Relaxed structures: Cd3S2Te

Biaxial strain was applied to Cd3S2Te in the (0001) plane. Positive strain is tensile. Indices refer to the conventional cell of the ordered crystal (P3m1). The atoms and the rest of the lattice relaxed, so that the only stress is the imposed one.

Cd3S2Te (P3m1), relaxed in LDA (VASP):
{"group": "P3m1", "cell": {"a": 4.227, "c": 10.415}, "sites": [["Cd", "1a", 0, 0, 0.0226], ["Cd", "1b", "1/3", "2/3", 0.3338], ["Cd", "1c", "2/3", "1/3", 0.6416], ["S", "1b", "1/3", "2/3", 0.0928], ["S", "1c", "2/3", "1/3", 0.403], ["Te", "1a", 0, 0, 0.7561]]}

Cd3S2Te (P3m1), -1% biaxial strain in the (0001) plane, relaxed in LDA (VASP):
{"group": "P3m1", "cell": {"a": 4.185, "c": 10.508}, "sites": [["Cd", "1a", 0, 0, 0.0212], ["Cd", "1b", "1/3", "2/3", 0.3326], ["Cd", "1c", "2/3", "1/3", 0.6404], ["S", "1b", "1/3", "2/3", 0.094], ["S", "1c", "2/3", "1/3", 0.4044], ["Te", "1a", 0, 0, 0.7574]]}

Cd3S2Te (P3m1), -1% biaxial strain in the (0001) plane, relaxed in PBE (CP2K):
{"group": "P3m1", "cell": {"a": 4.328, "c": 10.857}, "sites": [["Cd", "1a", 0, 0, 0.0211], ["Cd", "1b", "1/3", "2/3", 0.3324], ["Cd", "1c", "2/3", "1/3", 0.641], ["S", "1b", "1/3", "2/3", 0.0941], ["S", "1c", "2/3", "1/3", 0.405], ["Te", "1a", 0, 0, 0.7564]]}

Cd3S2Te (P3m1), -2% biaxial strain in the (0001) plane, relaxed in LDA (VASP):
{"group": "P3m1", "cell": {"a": 4.143, "c": 10.604}, "sites": [["Cd", "1a", 0, 0, 0.0196], ["Cd", "1b", "1/3", "2/3", 0.3312], ["Cd", "1c", "2/3", "1/3", 0.6392], ["S", "1b", "1/3", "2/3", 0.0952], ["S", "1c", "2/3", "1/3", 0.4059], ["Te", "1a", 0, 0, 0.7588]]}

Cd3S2Te (P3m1), -2% biaxial strain in the (0001) plane, relaxed in PBE (CP2K):
{"group": "P3m1", "cell": {"a": 4.284, "c": 10.943}, "sites": [["Cd", "1a", 0, 0, 0.0198], ["Cd", "1b", "1/3", "2/3", 0.3313], ["Cd", "1c", "2/3", "1/3", 0.6399], ["S", "1b", "1/3", "2/3", 0.0951], ["S", "1c", "2/3", "1/3", 0.4061], ["Te", "1a", 0, 0, 0.7577]]}

Cd3S2Te (P3m1), -3% biaxial strain in the (0001) plane, relaxed in LDA (VASP):
{"group": "P3m1", "cell": {"a": 4.1, "c": 10.699}, "sites": [["Cd", "1a", 0, 0, 0.0181], ["Cd", "1b", "1/3", "2/3", 0.3299], ["Cd", "1c", "2/3", "1/3", 0.638], ["S", "1b", "1/3", "2/3", 0.0965], ["S", "1c", "2/3", "1/3", 0.4074], ["Te", "1a", 0, 0, 0.7602]]}

Cd3S2Te (P3m1), -3% biaxial strain in the (0001) plane, relaxed in PBE (GPAW):
{"group": "P3m1", "cell": {"a": 4.206, "c": 10.938}, "sites": [["Cd", "1a", 0, 0, 0.018], ["Cd", "1b", "1/3", "2/3", 0.3302], ["Cd", "1c", "2/3", "1/3", 0.639], ["S", "1b", "1/3", "2/3", 0.0962], ["S", "1c", "2/3", "1/3", 0.4076], ["Te", "1a", 0, 0, 0.759]]}

Cd3S2Te (P3m1), -3% biaxial strain in the (0001) plane, relaxed in r2SCAN (VASP):
{"group": "P3m1", "cell": {"a": 4.185, "c": 10.879}, "sites": [["Cd", "1a", 0, 0, 0.0179], ["Cd", "1b", "1/3", "2/3", 0.3301], ["Cd", "1c", "2/3", "1/3", 0.6389], ["S", "1b", "1/3", "2/3", 0.0964], ["S", "1c", "2/3", "1/3", 0.4073], ["Te", "1a", 0, 0, 0.7594]]}

Cd3S2Te (P3m1), -3% biaxial strain in the (0001) plane, other dimensions held, relaxed in LDA (VASP):
{"group": "P3m1", "cell": {"a": 4.1, "c": 10.414}, "sites": [["Cd", "1a", 0, 0, 0.0207], ["Cd", "1b", "1/3", "2/3", 0.3319], ["Cd", "1c", "2/3", "1/3", 0.6388], ["S", "1b", "1/3", "2/3", 0.0946], ["S", "1c", "2/3", "1/3", 0.4045], ["Te", "1a", 0, 0, 0.7594]]}

Cd3S2Te (P3m1), -3% biaxial strain in the (0001) plane, other dimensions held, relaxed in PBE (CP2K):
{"group": "P3m1", "cell": {"a": 4.241, "c": 10.772}, "sites": [["Cd", "1a", 0, 0, 0.0204], ["Cd", "1b", "1/3", "2/3", 0.3316], ["Cd", "1c", "2/3", "1/3", 0.6397], ["S", "1b", "1/3", "2/3", 0.0947], ["S", "1c", "2/3", "1/3", 0.4052], ["Te", "1a", 0, 0, 0.7584]]}
